Relaxed structures: Fe6PdNi5

Films of Fe6PdNi5 with (010) faces were cut to different thicknesses. Each has the bulk's composition, and bare surfaces. Indices refer to the conventional cell of the ordered crystal (Cmmm). On the tetragonal axes of the simpler crystal in which Ni and Pd aren't told apart, (010) is of the type {110}. The in-plane lattice was held at the bulk's, and all atoms relaxed.

The (010) surface of Fe6PdNi5 (Cmmm), 5.3 Å film, spin-polarized, relaxed in PBEsol:
12
Lattice="7.1514 0 0 0 3.5403 0 0 0 16.6329" pbc="T T F"
Fe 1.703 0 6.543
Fe 5.448 0 6.543
Ni 3.576 1.77 6.547
Ni 0 1.77 6.641
Ni 0 0 8.316
Pd 3.576 0 8.316
Fe 1.737 1.77 8.316
Fe 5.414 1.77 8.316
Ni 0 1.77 9.992
Fe 1.703 0 10.09
Fe 5.448 0 10.09
Ni 3.576 1.77 10.086

The (010) surface of Fe6PdNi5 (Cmmm), 10.6 Å film, spin-polarized, relaxed in PBEsol:
24
Lattice="7.1514 0 0 0 3.5403 0 0 0 21.9439" pbc="T T F"
Fe 1.676 0 6.553
Fe 5.475 0 6.553
Ni 3.576 1.77 6.555
Ni 0 1.77 6.668
Pd 3.576 0 8.295
Fe 1.731 1.77 8.317
Fe 5.42 1.77 8.317
Ni 0 0 8.363
Fe 1.76 0 10.117
Fe 5.391 0 10.117
Ni 0 1.77 10.099
Ni 3.576 1.77 10.13
Ni 0 0 11.845
Ni 3.576 0 11.814
Fe 1.76 1.77 11.827
Fe 5.391 1.77 11.827
Fe 1.731 0 13.627
Fe 5.42 0 13.627
Ni 0 1.77 13.581
Pd 3.576 1.77 13.649
Ni 0 0 15.276
Ni 3.576 0 15.389
Fe 1.676 1.77 15.391
Fe 5.475 1.77 15.391

The (010) surface of Fe6PdNi5 (Cmmm), 15.9 Å film, spin-polarized, relaxed in PBEsol:
36
Lattice="7.1514 0 0 0 3.5403 0 0 0 27.2549" pbc="T T F"
Fe 1.678 0 6.529
Fe 5.473 0 6.529
Ni 3.576 1.77 6.534
Ni 0 1.77 6.646
Ni 0 0 8.347
Pd 3.576 0 8.283
Fe 1.729 1.77 8.305
Fe 5.422 1.77 8.305
Fe 1.76 0 10.112
Fe 5.392 0 10.112
Ni 0 1.77 10.092
Ni 3.576 1.77 10.122
Ni 3.576 0 11.808
Fe 1.751 1.77 11.829
Fe 5.401 1.77 11.829
Ni 0 0 11.853
Fe 1.719 0 13.627
Fe 5.433 0 13.627
Ni 0 1.77 13.627
Pd 3.576 1.77 13.627
Ni 0 0 15.402
Ni 3.576 0 15.447
Fe 1.751 1.77 15.426
Fe 5.401 1.77 15.426
Fe 1.76 0 17.143
Fe 5.392 0 17.143
Ni 3.576 1.77 17.133
Ni 0 1.77 17.162
Ni 0 0 18.908
Fe 1.729 1.77 18.95
Fe 5.422 1.77 18.95
Pd 3.576 0 18.972
Ni 0 1.77 20.609
Fe 1.678 0 20.726
Fe 5.473 0 20.726
Ni 3.576 1.77 20.721
